Relaxed structures: Nb2AsP

In Nb2AsP, one Nb atom in 16 (next to 1 As and 5 P) was replaced by Ti, Hf or Ta. All runs used one cell of 32 atoms, in which the atoms and the lattice relaxed.

Nb2AsP (Pc), relaxed in PBEsol:
{"group": "Pc", "cell": {"a": 4.782, "b": 9.553, "c": 6.207, "beta": 112.7}, "sites": [["As", "2a", 0.0799, 0.3107, 0.6648], ["As", "2a", 0.5818, 0.4379, 0.1664], ["Nb", "2a", 0.0007, 0.433, 0.0048], ["Nb", "2a", 0.4942, 0.3062, 0.4982], ["Nb", "2a", 0.5064, 0.1816, 0.0027], ["Nb", "2a", 0.9999, 0.0587, 0.4966], ["P", "2a", 0.0846, 0.1854, 0.1642], ["P", "2a", 0.583, 0.0626, 0.6633]]}

Ti substituting for Nb (next to 1 As and 5 P) in Nb2AsP (Pc), 1 in 16, relaxed in PBEsol:
32
Lattice="2.3925 0.0071 -5.7214 7.173 0.0142 5.7195 -4.804 -9.5549 0.004" pbc="T T T"
As -0.016 -5.366 -4.768
Ti 1.186 -8.984 -2.88
Nb -1.233 -6.627 -2.874
Nb 1.181 -4.136 -2.831
Nb 3.605 -1.725 -2.848
P -1.203 -8.944 -1.93
As 1.164 -6.6 -1.928
As -1.21 -4.183 -1.906
As 3.571 -4.17 -1.902
P 1.203 -1.768 -1.921
P 5.993 -1.737 -1.934
Nb -2.386 -7.815 0.013
Nb 2.397 -7.804 0.019
Nb -0.015 -5.421 0.027
Nb 4.765 -5.402 0.03
Nb 2.356 -2.909 -0.005
Nb 7.137 -2.904 -0.013
Nb 0.01 -0.558 -0.02
Nb 4.792 -0.552 -0.028
P 4.782 -7.763 0.94
As -0.023 -2.969 0.945
As 4.761 -2.948 0.943
P 7.172 -0.579 0.932
P -0.006 -7.782 0.964
As 2.374 -5.357 0.955
P 2.397 -0.586 0.96
Nb 3.575 -8.979 2.846
Nb 1.159 -6.621 2.852
Nb 3.571 -4.119 2.89
Nb 5.997 -1.717 2.872
P 1.174 -8.949 3.794
As 3.562 -6.57 3.804

Hf substituting for Nb (next to 1 As and 5 P) in Nb2AsP (Pc), 1 in 16, relaxed in PBEsol:
32
Lattice="2.3967 0.0102 -5.7492 7.1866 0.0221 5.7477 -4.8238 -9.584 0.0042" pbc="T T T"
As -0.022 -5.379 -4.78
Hf 1.178 -9.002 -2.892
Nb -1.238 -6.647 -2.881
Nb 3.602 -1.731 -2.866
Nb 1.178 -4.123 -2.848
P -1.259 -8.976 -1.919
As 1.176 -6.552 -1.92
As -1.22 -4.193 -1.913
As 3.575 -4.179 -1.915
P 1.2 -1.767 -1.932
P 5.989 -1.793 -1.92
Nb -2.407 -7.831 0.014
Nb 2.404 -7.817 0.019
Nb -0.021 -5.415 0.029
Nb 4.772 -5.414 0.03
Nb 2.354 -2.923 -0.015
Nb 7.146 -2.911 0
Nb 0.004 -0.561 -0.019
Nb 4.799 -0.556 -0.026
P 0.01 -7.777 0.928
As -0.025 -2.972 0.948
P 2.372 -0.608 0.927
P 7.178 -0.573 0.938
P 4.787 -7.775 0.951
As 2.377 -5.37 0.956
As 4.761 -2.954 0.955
Nb 3.571 -8.998 2.856
Nb 1.162 -6.632 2.857
Nb 3.574 -4.146 2.9
Nb 6.002 -1.715 2.889
P 1.212 -8.96 3.825
As 3.564 -6.587 3.824

Ta substituting for Nb (next to 1 As and 5 P) in Nb2AsP (Pc), 1 in 16, relaxed in PBEsol:
32
Lattice="2.3923 0.0005 -5.7274 7.168 0.0017 5.7238 -4.7824 -9.552 0.0017" pbc="T T T"
As -0.005 -5.367 -4.775
Ta 1.202 -8.992 -2.883
Nb -1.215 -6.63 -2.875
Nb 1.187 -4.135 -2.836
Nb 3.608 -1.734 -2.85
P -1.188 -8.954 -1.926
As 1.184 -6.582 -1.919
As -1.202 -4.183 -1.912
As 3.578 -4.181 -1.912
P 1.206 -1.771 -1.924
P 5.986 -1.769 -1.925
Nb -2.368 -7.817 0.017
Nb 2.41 -7.818 0.015
Nb -0.009 -5.416 0.027
Nb 4.772 -5.415 0.025
Nb 2.365 -2.923 -0.011
Nb 7.145 -2.922 -0.014
Nb 0.007 -0.56 -0.02
Nb 4.791 -0.559 -0.019
P 0.008 -7.78 0.946
P 4.789 -7.779 0.938
As -0.014 -2.968 0.943
As 4.766 -2.968 0.941
P 2.397 -0.597 0.938
P 7.178 -0.597 0.933
As 2.383 -5.368 0.951
Nb 3.59 -8.99 2.843
Nb 1.171 -6.625 2.853
Nb 3.575 -4.135 2.889
Nb 5.994 -1.73 2.874
P 1.197 -8.951 3.798
As 3.573 -6.582 3.805
